Relaxed structures: InAlAsSb

In InAlAsSb, every Al atom was replaced by B or Ga. Each began in the structure of InAlAsSb, and the atoms and the lattice relaxed within its symmetry.

InGaAsSb (P3m1), held on the lattice of InAlAsSb, relaxed in PBE (VASP):
{"group": "P3m1", "cell": {"a": 4.381, "c": 7.185}, "sites": [["As", "1a", 0, 0, 0.3621], ["Ga", "1a", 0, 0, 0.0137], ["In", "1b", "1/3", "2/3", 0.4874], ["Sb", "1b", "1/3", "2/3", 0.8869]]}
